Relaxed structures: Ag2Cu3In

One point defect at a time was put into Ag2Cu3In: Cu vacancy (site 1 of 6); Cu vacancy (site 3 of 6); In vacancy (next to 6 Cu and 6 In). The perfect cell has 48 atoms. Its lattice was held, and the atoms relaxed.

Ag2Cu3In (P3m1), relaxed in r2SCAN:
{"group": "P3m1", "cell": {"a": 2.884, "c": 25.987}, "sites": [["Ag", "1a", 0, 0, 0.1653], ["Ag", "1b", "1/3", "2/3", 0.2573], ["Ag", "1b", "1/3", "2/3", 0.561], ["Ag", "1c", "2/3", "1/3", 0.7614], ["Cu", "1a", 0, 0, 0.0128], ["Cu", "1a", 0, 0, 0.3384], ["Cu", "1a", 0, 0, 0.4798], ["Cu", "1a", 0, 0, 0.8427], ["Cu", "1c", "2/3", "1/3", 0.0837], ["Cu", "1c", "2/3", "1/3", 0.409], ["In", "1a", 0, 0, 0.6611], ["In", "1b", "1/3", "2/3", 0.9274]]}

Ag2Cu3In (P3m1), relaxed in r2SCAN+D3(BJ):
{"group": "P3m1", "cell": {"a": 2.859, "c": 25.792}, "sites": [["Ag", "1a", 0, 0, 0.1655], ["Ag", "1b", "1/3", "2/3", 0.2573], ["Ag", "1b", "1/3", "2/3", 0.5617], ["Ag", "1c", "2/3", "1/3", 0.7606], ["Cu", "1a", 0, 0, 0.0126], ["Cu", "1a", 0, 0, 0.3385], ["Cu", "1a", 0, 0, 0.4802], ["Cu", "1a", 0, 0, 0.8423], ["Cu", "1c", "2/3", "1/3", 0.0838], ["Cu", "1c", "2/3", "1/3", 0.4093], ["In", "1a", 0, 0, 0.6611], ["In", "1b", "1/3", "2/3", 0.9272]]}

A neutral Cu vacancy (site 1 of 6) in Ag2Cu3In (P3m1), 48-atom cell, relaxed in r2SCAN:
{"group": "P3m1", "cell": {"a": 5.768, "c": 25.987}, "sites": [["Ag", "1a", 0, 0, 0.2513], ["Ag", "1a", 0, 0, 0.5533], ["Ag", "1b", "1/3", "2/3", 0.1671], ["Ag", "1c", "2/3", "1/3", 0.7567], ["Ag", "3d", 0.001, 0.5005, 0.5593], ["Ag", "3d", 0.1648, 0.3296, 0.7705], ["Ag", "3d", 0.3349, 0.1674, 0.1612], ["Ag", "3d", 0.5011, 0.0022, 0.2561], ["Cu", "1b", "1/3", "2/3", 0.3367], ["Cu", "1b", "1/3", "2/3", 0.4785], ["Cu", "1b", "1/3", "2/3", 0.8514], ["Cu", "1c", "2/3", "1/3", 0.0787], ["Cu", "1c", "2/3", "1/3", 0.4024], ["Cu", "3d", 0.1677, 0.3354, 0.4076], ["Cu", "3d", 0.1859, 0.3717, 0.0822], ["Cu", "3d", 0.2971, 0.1485, 0.0152], ["Cu", "3d", 0.313, 0.1565, 0.3356], ["Cu", "3d", 0.3544, 0.1772, 0.4762], ["Cu", "3d", 0.3765, 0.1882, 0.8467], ["In", "1a", 0, 0, 0.919], ["In", "1b", "1/3", "2/3", 0.6809], ["In", "3d", 0.0031, 0.5016, 0.9381], ["In", "3d", 0.3317, 0.1658, 0.6553]]}

A neutral Cu vacancy (site 1 of 6) in Ag2Cu3In (P3m1), 48-atom cell, relaxed in PBEsol:
{"group": "P3m1", "cell": {"a": 5.712, "c": 25.808}, "sites": [["Ag", "1a", 0, 0, 0.2527], ["Ag", "1a", 0, 0, 0.5581], ["Ag", "1b", "1/3", "2/3", 0.1666], ["Ag", "1c", "2/3", "1/3", 0.756], ["Ag", "3d", 0.0012, 0.5006, 0.562], ["Ag", "3d", 0.1653, 0.3307, 0.7663], ["Ag", "3d", 0.3343, 0.1671, 0.162], ["Ag", "3d", 0.5008, 0.0016, 0.2556], ["Cu", "1b", "1/3", "2/3", 0.3367], ["Cu", "1b", "1/3", "2/3", 0.4807], ["Cu", "1b", "1/3", "2/3", 0.8478], ["Cu", "1c", "2/3", "1/3", 0.0796], ["Cu", "1c", "2/3", "1/3", 0.4057], ["Cu", "3d", 0.1676, 0.3352, 0.4085], ["Cu", "3d", 0.183, 0.3659, 0.0822], ["Cu", "3d", 0.3023, 0.1511, 0.0139], ["Cu", "3d", 0.322, 0.161, 0.3361], ["Cu", "3d", 0.3457, 0.1729, 0.4792], ["Cu", "3d", 0.3704, 0.1852, 0.8441], ["In", "1a", 0, 0, 0.9183], ["In", "1b", "1/3", "2/3", 0.6745], ["In", "3d", 0.0033, 0.5016, 0.9356], ["In", "3d", 0.3318, 0.1659, 0.658]]}

A neutral Cu vacancy (site 1 of 6) in Ag2Cu3In (P3m1), 48-atom cell, relaxed in r2SCAN+D3(BJ):
{"group": "P3m1", "cell": {"a": 5.718, "c": 25.792}, "sites": [["Ag", "1a", 0, 0, 0.1668], ["Ag", "1b", "1/3", "2/3", 0.7563], ["Ag", "1c", "2/3", "1/3", 0.2521], ["Ag", "1c", "2/3", "1/3", 0.556], ["Ag", "3d", 0.0011, 0.5006, 0.1614], ["Ag", "3d", 0.166, 0.3321, 0.5609], ["Ag", "3d", 0.1676, 0.3353, 0.256], ["Ag", "3d", 0.3364, 0.1682, 0.768], ["Cu", "1a", 0, 0, 0.337], ["Cu", "1a", 0, 0, 0.4796], ["Cu", "1a", 0, 0, 0.8495], ["Cu", "1b", "1/3", "2/3", 0.0789], ["Cu", "1b", "1/3", "2/3", 0.4043], ["Cu", "3d", 0.0162, 0.5081, 0.4778], ["Cu", "3d", 0.039, 0.5195, 0.8455], ["Cu", "3d", 0.2969, 0.1485, 0.0817], ["Cu", "3d", 0.3317, 0.1658, 0.4082], ["Cu", "3d", 0.5076, 0.0153, 0.3361], ["Cu", "3d", 0.5165, 0.033, 0.0144], ["In", "1a", 0, 0, 0.6768], ["In", "1c", "2/3", "1/3", 0.9191], ["In", "3d", 0.165, 0.33, 0.9367], ["In", "3d", 0.5009, 0.0017, 0.657]]}

A neutral Cu vacancy (site 3 of 6) in Ag2Cu3In (P3m1), 48-atom cell, relaxed in r2SCAN:
{"group": "P3m1", "cell": {"a": 5.768, "c": 25.987}, "sites": [["Ag", "1a", 0, 0, 0.1647], ["Ag", "1b", "1/3", "2/3", 0.7705], ["Ag", "1c", "2/3", "1/3", 0.2624], ["Ag", "1c", "2/3", "1/3", 0.5655], ["Ag", "3d", 0.1667, 0.3334, 0.5462], ["Ag", "3d", 0.1676, 0.3352, 0.2569], ["Ag", "3d", 0.333, 0.1665, 0.7628], ["Ag", "3d", 0.5016, 0.0032, 0.1673], ["Cu", "1a", 0, 0, 0.0142], ["Cu", "1a", 0, 0, 0.3342], ["Cu", "1a", 0, 0, 0.8431], ["Cu", "1b", "1/3", "2/3", 0.0886], ["Cu", "1b", "1/3", "2/3", 0.4145], ["Cu", "3d", 0.0189, 0.5095, 0.3409], ["Cu", "3d", 0.0275, 0.5138, 0.0152], ["Cu", "3d", 0.2977, 0.1489, 0.4073], ["Cu", "3d", 0.3423, 0.1711, 0.0843], ["Cu", "3d", 0.5154, 0.0308, 0.8464], ["Cu", "3d", 0.523, 0.046, 0.4744], ["In", "1a", 0, 0, 0.6337], ["In", "1c", "2/3", "1/3", 0.9393], ["In", "3d", 0.0017, 0.5008, 0.6676], ["In", "3d", 0.1666, 0.3332, 0.9268]]}

A neutral Cu vacancy (site 3 of 6) in Ag2Cu3In (P3m1), 48-atom cell, relaxed in PBEsol:
{"group": "P3m1", "cell": {"a": 5.712, "c": 25.808}, "sites": [["Ag", "1a", 0, 0, 0.1661], ["Ag", "1b", "1/3", "2/3", 0.7664], ["Ag", "1c", "2/3", "1/3", 0.2608], ["Ag", "1c", "2/3", "1/3", 0.5664], ["Ag", "3d", 0.1668, 0.3336, 0.5518], ["Ag", "3d", 0.1675, 0.3349, 0.2575], ["Ag", "3d", 0.3323, 0.1662, 0.7598], ["Ag", "3d", 0.5011, 0.0023, 0.1673], ["Cu", "1a", 0, 0, 0.0127], ["Cu", "1a", 0, 0, 0.3358], ["Cu", "1a", 0, 0, 0.8409], ["Cu", "1b", "1/3", "2/3", 0.0877], ["Cu", "1b", "1/3", "2/3", 0.4141], ["Cu", "3d", 0.0103, 0.5052, 0.3408], ["Cu", "3d", 0.0202, 0.5101, 0.0142], ["Cu", "3d", 0.3033, 0.1516, 0.4094], ["Cu", "3d", 0.3358, 0.1679, 0.0847], ["Cu", "3d", 0.5128, 0.0256, 0.8434], ["Cu", "3d", 0.5185, 0.0369, 0.4778], ["In", "1a", 0, 0, 0.6403], ["In", "1c", "2/3", "1/3", 0.9357], ["In", "3d", 0.0019, 0.5009, 0.6652], ["In", "3d", 0.1667, 0.3334, 0.9254]]}

A neutral Cu vacancy (site 3 of 6) in Ag2Cu3In (P3m1), 48-atom cell, relaxed in r2SCAN+D3(BJ):
{"group": "P3m1", "cell": {"a": 5.718, "c": 25.792}, "sites": [["Ag", "1a", 0, 0, 0.1656], ["Ag", "1b", "1/3", "2/3", 0.7683], ["Ag", "1c", "2/3", "1/3", 0.2616], ["Ag", "1c", "2/3", "1/3", 0.5661], ["Ag", "3d", 0.1666, 0.3331, 0.5482], ["Ag", "3d", 0.1677, 0.3354, 0.2574], ["Ag", "3d", 0.3326, 0.1663, 0.7614], ["Ag", "3d", 0.5013, 0.0026, 0.1672], ["Cu", "1a", 0, 0, 0.0134], ["Cu", "1a", 0, 0, 0.335], ["Cu", "1a", 0, 0, 0.8424], ["Cu", "1b", "1/3", "2/3", 0.0878], ["Cu", "1b", "1/3", "2/3", 0.4142], ["Cu", "3d", 0.0124, 0.5062, 0.3412], ["Cu", "3d", 0.0214, 0.5107, 0.0147], ["Cu", "3d", 0.2983, 0.1491, 0.4085], ["Cu", "3d", 0.3371, 0.1685, 0.0845], ["Cu", "3d", 0.5132, 0.0264, 0.8452], ["Cu", "3d", 0.5211, 0.0422, 0.4757], ["In", "1a", 0, 0, 0.6364], ["In", "1c", "2/3", "1/3", 0.9369], ["In", "3d", 0.0019, 0.5009, 0.6664], ["In", "3d", 0.1667, 0.3333, 0.9266]]}
